CsLiTeBr4Cl2 (C2)

This crystal was built from CsLiTeCl6 (P312) by replacing 66.7% of the Cl by Br in an ordered pattern.

Method
We optimised the atoms and lattice with plane-wave r2SCAN in our DFT code, keeping the symmetry. We then ran G0W0@HSE06 (VASP) on the result. For comparison we relaxed it with PBEsol (our DFT code).

Computing times, on virtual CPUs of a shared AMD EPYC server
Method | k-points | One run
r2SCAN (our DFT code) | 4×4×3 | 62 s on 1 CPU
PBEsol (our DFT code) | 4×4×3 | 40 s on 1 CPU
LAK (VASP) | 4×4×3 | not given
TASK (VASP) | 4×4×3 | not given
HSE06 (VASP) | 2×2×2 | not given
HSE12 (VASP) | 2×2×2 | not given
G0W0@HSE06 (VASP) | 2×2×2 | not given
evGW0@PBEsol (VASP) | 2×2×2 | not given
G0W0+BSE (VASP) | 4×4×3 | not given
One run is the wall time to compute the 9-atom cell from scratch, at fixed geometry with those k-points, plus any analysis of its bands, orbitals and charges, which differs between methods. The time of a method with +BSE in its name includes its semilocal bands and screening, but not the run whose gap it borrows.

The G0W0@HSE06 k-mesh misses a band edge, which was reached by a step of 0.09 eV along the r2SCAN bands. Spin-orbit coupling is left out of the properties listed below, though the crystal holds Te. The formation energy's elemental references include the Br2 molecule.

Structure
The crystal is monoclinic, C2 (No. 5), with a = 6.839 Å, b = 12.078 Å, c = 8.098 Å, β = 92.5°. Its sites are Li 2b (0, 0.3246, 1/2); Br 4c (0.163, 0.8145, 0.299), 4c (0.117, 0.4968, 0.299); Cl 4c (0.174, 0.1801, 0.333); Te 2b (0, 0.6640, 1/2); Cs 2a (0, 0.0284, 0).

Properties
Property | r2SCAN | G0W0@HSE06 | PBEsol
Band gap (eV) | 2.92 | 4.67 | 2.67
Formation energy (eV/atom) | −1.269 | n/a | −1.174
Volume per atom (Å³) | 37.13 | n/a | 35.81
Mean static permittivity | n/a | n/a | 8.8
Bulk modulus (GPa) | n/a | n/a | 12

In r2SCAN the gap is indirect; the valence edge is mainly Br p; the conduction edge is mainly Te p and Br p. The self-consistent evGW0@PBEsol in the program VASP gives a band gap of 4.60 eV. Local-orbital PBEsol+D3 in the program SIESTA has no result, as it relaxes the crystal to another structure. TASK in the program GPAW has no result, as it didn't converge within the allowed steps. Excitons were added by the Bethe-Salpeter equation (G0W0+BSE, in VASP), on PBEsol bands moved rigidly to the gap of G0W0@HSE06. In tests, such excitons' binding energies lay up to 35% above those of published calculations. The ions are held still. In a polar crystal their screening weakens the real binding, at times severalfold if it is well under 1 eV. The equation's k-mesh and limited bands can put its refractive index 5% off, or 10% near the absorption edge. Too narrow a borrowed gap puts the excitons too low by as much, and an index too high. In G0W0+BSE, the lowest direct exciton's binding energy is 1.28 eV, the lowest bright exciton's energy is 3.66 eV and the mean refractive index at 589 nm is 1.99. The binding energy counts from the smallest direct gap, and that exciton is dark or weak.

Stability
At 0 K, r2SCAN finds a vibration that is very soft or unstable, though PBEsol finds no imaginary vibration at the zone centre.